Relaxed structures: Cu5NiSn2

One point defect at a time was put into Cu5NiSn2: Cu vacancy (site 2 of 3); Sn vacancy (site 1 of 2). The perfect cell has 32 atoms. Its lattice was held, and the atoms relaxed.

A neutral Cu vacancy (site 2 of 3) in Cu5NiSn2 (Pmm2), 32-atom cell, relaxed in PBE:
31
Lattice="-4.338 -5.4118 -4.862 4.338 5.4118 -4.862 4.338 -5.4118 -4.862" pbc="T T T"
Ni 4.338 -2.718 -11.22
Cu 2.156 -4.039 -10.464
Cu 2.172 -6.808 -10.434
Cu 2.177 -1.379 -10.442
Cu 6.5 -1.379 -10.442
Cu 0 -9.471 -8.999
Cu 0 -3.991 -8.981
Cu 4.338 -4.039 -8.981
Cu 0 -1.365 -9
Cu 4.338 -1.333 -8.976
Cu 2.178 -5.395 -8.277
Cu 2.18 0.025 -8.249
Cu 6.496 0.025 -8.249
Sn 2.077 -8.063 -8.014
Sn 2.169 -2.694 -7.992
Sn 6.507 -2.694 -7.992
Sn 0 -5.43 -6.587
Ni 4.338 -2.738 -6.47
Sn 0 -0.009 -6.531
Ni 4.338 2.672 -6.487
Ni 0 -2.735 -6.418
Sn 4.338 -0.061 -6.428
Cu -2.171 -4.023 -5.573
Cu 2.171 -4.023 -5.573
Cu 2.166 -1.396 -5.572
Cu 2.182 1.373 -5.602
Cu 0 -4.051 -4.08
Cu 0 -1.404 -4.118
Cu 2.16 0.017 -3.415
Sn 2.262 -2.651 -3.152
Sn 0 -0.023 -1.674

A neutral Sn vacancy (site 1 of 2) in Cu5NiSn2 (Pmm2), 32-atom cell, relaxed in PBE:
{"group": "Imm2", "cell": {"a": 8.676, "b": 10.824, "c": 9.724}, "sites": [["Cu", "4d", 0, 0.121, 0.8239], ["Cu", "4d", 0, 0.1258, 0.317], ["Cu", "4d", 0, 0.2508, 0.6068], ["Cu", "4d", 0, 0.2644, 0.0925], ["Cu", "4d", 0, 0.3812, 0.8391], ["Cu", "4d", 0, 0.3829, 0.3187], ["Cu", "8e", 0.2454, 0.3808, 0.1729], ["Cu", "8e", 0.2498, 0.3755, 0.6737], ["Ni", "4c", 0.2471, 0.5, 0.41], ["Ni", "4c", 0.2484, 0, 0.4089], ["Sn", "2a", 0, 0, 0.0701], ["Sn", "2a", 0, 0, 0.5684], ["Sn", "2b", 0, 0.5, 0.5777], ["Sn", "8e", 0.2489, 0.2483, 0.4229]]}
